Relaxed structures: Y2Rh3PdIn2

One point defect at a time was put into Y2Rh3PdIn2: In-on-Y antisite (next to 6 In, 3 Pd and 5 Rh); In-on-Pd antisite; Pd interstitial. The perfect cell has 32 atoms. Its lattice was held, and the atoms relaxed.

Y2Rh3PdIn2 (P3m1), relaxed in r2SCAN:
{"group": "P3m1", "cell": {"a": 4.512, "c": 8.866}, "sites": [["In", "1a", 0, 0, 0.2427], ["In", "1a", 0, 0, 0.7363], ["Pd", "1c", "2/3", "1/3", 0.8301], ["Rh", "1b", "1/3", "2/3", 0.3323], ["Rh", "1b", "1/3", "2/3", 0.659], ["Rh", "1c", "2/3", "1/3", 0.1592], ["Y", "1b", "1/3", "2/3", 0.9997], ["Y", "1c", "2/3", "1/3", 0.4888]]}

Y2Rh3PdIn2 (P3m1), relaxed in PBEsol:
{"group": "P3m1", "cell": {"a": 4.494, "c": 8.722}, "sites": [["In", "1a", 0, 0, 0.2631], ["In", "1a", 0, 0, 0.7572], ["Pd", "1c", "2/3", "1/3", 0.1699], ["Rh", "1b", "1/3", "2/3", 0.3414], ["Rh", "1b", "1/3", "2/3", 0.6675], ["Rh", "1c", "2/3", "1/3", 0.8409], ["Y", "1b", "1/3", "2/3", 0.0008], ["Y", "1c", "2/3", "1/3", 0.5109]]}

Y2Rh3PdIn2 (P3m1), relaxed in r2SCAN+rVV10:
{"group": "P3m1", "cell": {"a": 4.497, "c": 8.812}, "sites": [["In", "1a", 0, 0, 0.2427], ["In", "1a", 0, 0, 0.7367], ["Pd", "1c", "2/3", "1/3", 0.8303], ["Rh", "1b", "1/3", "2/3", 0.3327], ["Rh", "1b", "1/3", "2/3", 0.6585], ["Rh", "1c", "2/3", "1/3", 0.1589], ["Y", "1b", "1/3", "2/3", 0.9994], ["Y", "1c", "2/3", "1/3", 0.4891]]}

A neutral In-on-Y antisite (next to 6 In, 3 Pd and 5 Rh) in Y2Rh3PdIn2 (P3m1), 32-atom cell, relaxed in r2SCAN:
{"group": "P3m1", "cell": {"a": 9.024, "c": 8.866}, "sites": [["In", "1a", 0, 0, 0.9962], ["In", "1b", "1/3", "2/3", 0.2436], ["In", "1b", "1/3", "2/3", 0.735], ["In", "3d", 0.3367, 0.1683, 0.2432], ["In", "3d", 0.3367, 0.1684, 0.7366], ["Pd", "1c", "2/3", "1/3", 0.8347], ["Pd", "3d", 0.1644, 0.3287, 0.8328], ["Rh", "1a", 0, 0, 0.3197], ["Rh", "1a", 0, 0, 0.6688], ["Rh", "1c", "2/3", "1/3", 0.1575], ["Rh", "3d", 0.0016, 0.5008, 0.6585], ["Rh", "3d", 0.0021, 0.5011, 0.3336], ["Rh", "3d", 0.164, 0.3279, 0.156], ["Y", "1c", "2/3", "1/3", 0.4897], ["Y", "3d", 0.0038, 0.5019, 0.0007], ["Y", "3d", 0.1637, 0.3273, 0.4881]]}

A neutral In-on-Y antisite (next to 6 In, 3 Pd and 5 Rh) in Y2Rh3PdIn2 (P3m1), 32-atom cell, relaxed in PBEsol:
{"group": "P3m1", "cell": {"a": 8.988, "c": 8.722}, "sites": [["In", "1b", "1/3", "2/3", 0.0044], ["In", "1c", "2/3", "1/3", 0.2643], ["In", "1c", "2/3", "1/3", 0.7566], ["In", "3d", 0.165, 0.33, 0.7566], ["In", "3d", 0.165, 0.3301, 0.263], ["Pd", "1a", 0, 0, 0.1656], ["Pd", "3d", 0.0044, 0.5022, 0.1678], ["Rh", "1a", 0, 0, 0.8427], ["Rh", "1b", "1/3", "2/3", 0.3318], ["Rh", "1b", "1/3", "2/3", 0.6801], ["Rh", "3d", 0.0054, 0.5027, 0.8436], ["Rh", "3d", 0.3347, 0.1674, 0.3418], ["Rh", "3d", 0.3354, 0.1677, 0.6661], ["Y", "1a", 0, 0, 0.5102], ["Y", "3d", 0.0059, 0.5029, 0.5116], ["Y", "3d", 0.3372, 0.1686, 0.9998]]}

A neutral In-on-Y antisite (next to 6 In, 3 Pd and 5 Rh) in Y2Rh3PdIn2 (P3m1), 32-atom cell, relaxed in r2SCAN+rVV10:
{"group": "P3m1", "cell": {"a": 8.994, "c": 8.812}, "sites": [["In", "1b", "1/3", "2/3", 0.9959], ["In", "1c", "2/3", "1/3", 0.2435], ["In", "1c", "2/3", "1/3", 0.7353], ["In", "3d", 0.165, 0.3301, 0.2431], ["In", "3d", 0.1651, 0.3301, 0.737], ["Pd", "1a", 0, 0, 0.8346], ["Pd", "3d", 0.0047, 0.5024, 0.8329], ["Rh", "1a", 0, 0, 0.1573], ["Rh", "1b", "1/3", "2/3", 0.3201], ["Rh", "1b", "1/3", "2/3", 0.6681], ["Rh", "3d", 0.0055, 0.5028, 0.1557], ["Rh", "3d", 0.3348, 0.1674, 0.6581], ["Rh", "3d", 0.3355, 0.1677, 0.3339], ["Y", "1a", 0, 0, 0.4899], ["Y", "3d", 0.006, 0.503, 0.4884], ["Y", "3d", 0.3371, 0.1686, 0.0003]]}

A neutral In-on-Pd antisite in Y2Rh3PdIn2 (P3m1), 32-atom cell, relaxed in r2SCAN:
{"group": "P3m1", "cell": {"a": 9.024, "c": 8.866}, "sites": [["In", "1a", 0, 0, 0.8415], ["In", "1c", "2/3", "1/3", 0.2538], ["In", "1c", "2/3", "1/3", 0.7313], ["In", "3d", 0.1653, 0.3306, 0.2393], ["In", "3d", 0.1721, 0.3443, 0.7263], ["Pd", "3d", 0.5001, 0.0002, 0.8294], ["Rh", "1a", 0, 0, 0.1434], ["Rh", "1b", "1/3", "2/3", 0.3298], ["Rh", "1b", "1/3", "2/3", 0.6455], ["Rh", "3d", 0.0003, 0.5002, 0.1622], ["Rh", "3d", 0.3249, 0.1624, 0.6672], ["Rh", "3d", 0.3308, 0.1654, 0.3372], ["Y", "1a", 0, 0, 0.4823], ["Y", "1b", "1/3", "2/3", 0.9967], ["Y", "3d", 0.3549, 0.1775, 0.0072], ["Y", "3d", 0.5014, 0.0028, 0.4875]]}

A neutral In-on-Pd antisite in Y2Rh3PdIn2 (P3m1), 32-atom cell, relaxed in PBEsol:
{"group": "P3m1", "cell": {"a": 8.988, "c": 8.722}, "sites": [["In", "1a", 0, 0, 0.2694], ["In", "1a", 0, 0, 0.7452], ["In", "1b", "1/3", "2/3", 0.158], ["In", "3d", 0.0024, 0.5012, 0.7608], ["In", "3d", 0.5052, 0.0103, 0.2733], ["Pd", "3d", 0.333, 0.1665, 0.1704], ["Rh", "1b", "1/3", "2/3", 0.8534], ["Rh", "1c", "2/3", "1/3", 0.3537], ["Rh", "1c", "2/3", "1/3", 0.6713], ["Rh", "3d", 0.1679, 0.3357, 0.6619], ["Rh", "3d", 0.1705, 0.341, 0.334], ["Rh", "3d", 0.3332, 0.1666, 0.8386], ["Y", "1b", "1/3", "2/3", 0.5176], ["Y", "1c", "2/3", "1/3", 0.0044], ["Y", "3d", 0.1559, 0.3118, 0.9933], ["Y", "3d", 0.3314, 0.1657, 0.5124]]}

A neutral In-on-Pd antisite in Y2Rh3PdIn2 (P3m1), 32-atom cell, relaxed in r2SCAN+rVV10:
{"group": "P3m1", "cell": {"a": 8.994, "c": 8.812}, "sites": [["In", "1a", 0, 0, 0.8413], ["In", "1c", "2/3", "1/3", 0.2541], ["In", "1c", "2/3", "1/3", 0.7308], ["In", "3d", 0.1653, 0.3306, 0.2392], ["In", "3d", 0.172, 0.344, 0.727], ["Pd", "3d", 0.5001, 0.0003, 0.8296], ["Rh", "1a", 0, 0, 0.1439], ["Rh", "1b", "1/3", "2/3", 0.3297], ["Rh", "1b", "1/3", "2/3", 0.646], ["Rh", "3d", 0.0002, 0.5001, 0.1618], ["Rh", "3d", 0.3251, 0.1625, 0.6664], ["Rh", "3d", 0.3309, 0.1655, 0.3376], ["Y", "1a", 0, 0, 0.4824], ["Y", "1b", "1/3", "2/3", 0.9963], ["Y", "3d", 0.3547, 0.1774, 0.0067], ["Y", "3d", 0.5012, 0.0023, 0.4878]]}

A neutral Pd interstitial in Y2Rh3PdIn2 (P3m1), 32-atom cell, relaxed in r2SCAN:
33
Lattice="0 0 8.8659 9.0238 0 0 -4.5119 7.8149 0" pbc="T T T"
Rh -0.011 2.662 1.278
Rh -2.294 6.624 1.309
Rh 2.272 6.624 1.309
Rh 4.501 2.682 1.4
In -0.011 5.293 1.657
In 2.253 1.415 2.061
In 6.749 1.415 2.061
In 4.501 5.268 2.074
Rh -0.011 0.087 2.751
Pd 4.501 0.021 2.883
Rh -2.189 4.04 2.857
Rh 2.167 4.04 2.857
Y -0.011 2.544 4.24
Y 4.501 2.748 4.264
Rh -0.011 5.301 4.295
Y -2.427 6.659 4.268
Y 2.405 6.659 4.268
Rh -2.19 4.046 5.73
Rh 2.168 4.046 5.73
Rh -0.011 7.806 5.762
Rh -0.011 0.083 5.869
In 2.279 1.41 6.402
In 6.723 1.41 6.402
In 4.501 5.261 6.443
In -0.011 5.289 6.917
Pd 4.501 2.692 7.193
Pd -0.011 2.644 7.281
Pd -2.302 6.623 7.305
Pd 2.28 6.623 7.305
Y 4.501 0.209 8.742
Y -0.011 0.09 8.769
Y 2.348 3.932 8.771
Y 6.654 3.932 8.771

A neutral Pd interstitial in Y2Rh3PdIn2 (P3m1), 32-atom cell, relaxed in PBEsol:
33
Lattice="0 0 8.7221 8.9879 0 0 -4.4939 7.7837 0" pbc="T T T"
Rh -0.011 2.651 1.263
Rh -2.287 6.598 1.288
Rh 2.265 6.598 1.288
Rh 4.483 2.672 1.369
In -0.011 5.275 1.596
In 2.245 1.407 2.036
In 6.721 1.407 2.036
In 4.483 5.248 2.045
Rh -0.011 0.087 2.725
Pd 4.483 0.013 2.831
Rh -2.173 4.028 2.807
Rh 2.152 4.028 2.807
Y -0.011 2.534 4.175
Y 4.483 2.734 4.195
Rh -0.011 5.275 4.228
Y -2.41 6.633 4.199
Y 2.389 6.633 4.199
Rh -2.175 4.034 5.639
Rh 2.153 4.034 5.639
Rh -0.011 7.767 5.668
Rh -0.011 0.083 5.756
In 2.268 1.404 6.297
In 6.698 1.404 6.297
In 4.483 5.243 6.337
In -0.011 5.269 6.846
Pd 4.483 2.681 7.08
Pd -0.011 2.632 7.161
Pd -2.295 6.598 7.183
Pd 2.273 6.598 7.183
Y -0.011 0.092 8.626
Y 4.483 0.216 8.595
Y 2.345 3.912 8.623
Y 6.621 3.912 8.623

A neutral Pd interstitial in Y2Rh3PdIn2 (P3m1), 32-atom cell, relaxed in r2SCAN+rVV10:
33
Lattice="0 0 8.8118 8.9935 0 0 -4.4968 7.7886 0" pbc="T T T"
Rh -0.011 2.653 1.27
Rh -2.286 6.602 1.3
Rh 2.265 6.602 1.3
Rh 4.486 2.673 1.387
In -0.011 5.276 1.636
In 2.246 1.409 2.052
In 6.726 1.409 2.052
In 4.486 5.25 2.063
Rh -0.011 0.087 2.741
Rh -2.179 4.028 2.841
Rh 2.158 4.028 2.841
Pd 4.486 0.018 2.864
Y -0.011 2.533 4.217
Y 4.486 2.736 4.239
Y -2.418 6.639 4.242
Y 2.396 6.639 4.242
Rh -0.011 5.283 4.27
Rh -2.18 4.034 5.695
Rh 2.158 4.034 5.695
Rh -0.011 7.777 5.724
Rh -0.011 0.083 5.825
In 2.271 1.406 6.364
In 6.701 1.406 6.364
In 4.486 5.244 6.403
In -0.011 5.272 6.89
Pd -0.011 2.634 7.237
Pd 4.486 2.683 7.152
Pd -2.295 6.601 7.259
Pd 2.273 6.601 7.259
Y -0.011 0.09 8.714
Y 4.486 0.211 8.687
Y 2.343 3.917 8.715
Y 6.629 3.917 8.715
